Relaxed structures: DyAgTe2

Films of DyAgTe2 with (001) faces were cut to different thicknesses. Each has the bulk's composition, and bare surfaces. The in-plane lattice was held at the bulk's, and all atoms relaxed.

The (001) surface of DyAgTe2 (P-421m), 4.7 Å film, spin-polarized, relaxed in PBEsol:
8
Lattice="6.9502 0 0 0 6.9502 0 0 0 15.739" pbc="T T F"
Te 1.696 1.78 6.312
Te 5.255 5.171 6.312
Dy 3.475 0 7.785
Ag 0 0 7.869
Ag 3.475 3.475 7.869
Dy 0 3.475 7.954
Te 5.171 1.696 9.427
Te 1.78 5.255 9.427
